Relaxed structures: In2Ga2AlP5

One point defect at a time was put into In2Ga2AlP5: P vacancy (next to 1 Al and 3 In); Al-on-P antisite (next to 4 In). The perfect cell has 30 atoms. Its lattice was held, and the atoms relaxed.

In2Ga2AlP5 (Cm), relaxed in PBE (VASP):
{"group": "Cm", "cell": {"a": 6.959, "b": 4.018, "c": 16.634, "beta": 98.02}, "sites": [["Al", "2a", 0.103, 0.5, 0.8095], ["Ga", "2a", 0.3967, 0, 0.1901], ["Ga", "2a", 0.4999, 0.5, 0.9994], ["In", "2a", 0.202, 0, 0.6066], ["In", "2a", 0.2977, 0.5, 0.3921], ["P", "2a", 0.0551, 0.5, 0.6658], ["P", "2a", 0.1508, 0, 0.4514], ["P", "2a", 0.2453, 0.5, 0.2359], ["P", "2a", 0.3485, 0, 0.0453], ["P", "2a", 0.4511, 0.5, 0.854]]}

A neutral P vacancy (next to 1 Al and 3 In) in In2Ga2AlP5 (Cm), 30-atom cell, spin-polarized, relaxed in PBE (VASP):
29
Lattice="0 -6.9586 0 -6.0263 3.4793 0 2.0088 -1.1598 -16.4717" pbc="T T T"
P -4.047 -2.299 -15.753
P -0.033 -2.305 -15.753
P -2.056 1.187 -15.75
Ga -4.027 -2.314 -13.337
Ga -0.01 -2.315 -13.337
Ga -2.033 1.174 -13.33
P -2.022 -3.47 -12.561
P -4.032 0.006 -12.561
P 0 0 -12.585
In 0.073 -0.042 -9.981
In -2.019 -3.535 -9.947
In -3.975 0.036 -9.947
P 0.033 -4.672 -9.035
P -1.964 -1.172 -9.035
P -3.971 2.293 -8.827
In -0.154 -4.997 -6.469
In -1.776 -0.847 -6.469
In -3.661 2.114 -6.136
P 0.024 -2.483 -5.584
P -3.864 -2.258 -5.584
Al -4.073 -2.257 -3.237
Al -0.082 -2.302 -3.237
Al -2.148 1.24 -3.187
P -0.1 0.058 -2.546
P -2.088 -3.432 -2.442
P -4.098 0.045 -2.442
Ga -0.058 0.033 -0.084
Ga -2.049 -3.471 -0.03
Ga -4.045 0.031 -0.03

A neutral Al-on-P antisite (next to 4 In) in In2Ga2AlP5 (Cm), 30-atom cell, relaxed in PBE (VASP):
30
Lattice="0 -6.9586 0 -6.0263 3.4793 0 2.0088 -1.1598 -16.4717" pbc="T T T"
P -4.014 -2.325 -15.763
P 0.007 -2.32 -15.763
P -2.009 1.16 -15.742
Ga -4.014 -2.332 -13.4
Ga 0.012 -2.316 -13.4
Ga -2.018 1.165 -13.382
P -1.993 -3.469 -12.666
P -4.019 -0.019 -12.666
P -0.009 0.005 -12.668
In -2.046 -3.486 -10.122
In -4.031 0.036 -10.122
In 0.033 -0.019 -10.126
P -0.009 -4.645 -9.064
P -2.008 -1.149 -9.064
Al -4.01 2.315 -8.799
In -0.001 -4.639 -6.471
In -2.01 -1.159 -6.471
In -4.019 2.321 -6.251
P -4.018 -2.271 -5.435
P -0.043 -2.343 -5.435
P -1.968 1.136 -5.434
Al -4.017 -2.29 -3.092
Al -0.025 -2.334 -3.092
Al -1.987 1.147 -3.091
P -2.026 -3.488 -2.383
P -4.019 0.019 -2.383
P 0.015 -0.009 -2.391
Ga -2.012 -3.485 -0.013
Ga -4.015 0.006 -0.013
Ga -6.017 3.474 -0.022
